Crystal record: Ti5Co3 (P4/mmm)

The starting structure is a calculated one from the Open Quantum Materials Database.

Method
We optimised the atoms and lattice with plane-wave r2SCAN in our DFT code, keeping the symmetry. For comparison we relaxed it with PBEsol (VASP) and the machine-learned potential PET-OMat-S.

Computing times, on virtual CPUs of a shared AMD EPYC server
Method | k-points | One run
r2SCAN (our DFT code) | 14×14×3 | 2.1 min on 1 CPU
r2SCAN (VASP) | 14×14×3 | not given
PBEsol (VASP) | 14×14×3 | not given
MS1 (VASP) | 14×14×3 | not given
r2SCAN (our DFT code, second run) | 14×14×3 | 80 s on 1 CPU
PET-OMat-S | n/a | under 1 s on 1 CPU
PBEsol+DMFT (w2dynamics) | 14×14×4 | not given
One run is the wall time to compute the 8-atom cell from scratch, at fixed geometry with those k-points, plus any analysis of its bands, orbitals and charges, which differs between methods. DMFT's k-points and times are for primitive cells, which can have fewer atoms, and one run covers its bands and all the iterations of its loop.

r2SCAN tends to overstate a metal's moments. Bulk Ti5Co3 was computed with parallel spins. At its relaxed geometry under PBEsol, one antiparallel start ends within 15 meV per magnetic atom, so the true order is left open. That test may not hold for r2SCAN, which finds much larger moments. The k-mesh alone can make changes of about 3% in the density of states, so its trend here is hardly resolved.

Properties
Formation energy (eV/atom): r2SCAN gives −0.318, PBEsol gives −0.341, PET-OMat-S gives −0.328
Spin moment per atom (μB): r2SCAN gives 0.24, PBEsol gives 0.06
Volume per atom (Å³): r2SCAN gives 14.19, PBEsol gives 13.43, PET-OMat-S gives 14.02
Bulk modulus (GPa): PET-OMat-S gives 144

It has no band gap in r2SCAN, and the states at the Fermi level are mainly Ti d. The hybrid HSE06 in our DFT code has no result, as its electronic state failed the program's own checks. The hybrid HSE12s in our DFT code has no result, as its electronic state failed the program's own checks. Dynamical mean-field theory (PBEsol+DMFT in w2dynamics; U = 7.3 eV and J = 0.88 eV on Co d; U = 3.7 eV and J = 0.57 eV on Ti d) describes the paramagnet at 600 K. Such results depend on U and J. The paramagnet is a Fermi liquid. It has a mass enhancement of 1.5 and no large unscreened d moment.

Stability
At 0 K, PET-OMat-S finds no imaginary vibration in a supercell of 32 atoms.

Structure
The crystal is tetragonal (P4/mmm). Its primitive cell in extended XYZ format, in Å:
8
Lattice="2.9917 0 0 0 2.9917 0 0 0 12.6809" pbc="T T T"
Ti 0 0 0
Ti 0 0 3.007
Ti 0 0 9.674
Ti 1.496 1.496 4.847
Ti 1.496 1.496 7.834
Co 0 0 6.34
Co 1.496 1.496 1.478
Co 1.496 1.496 11.203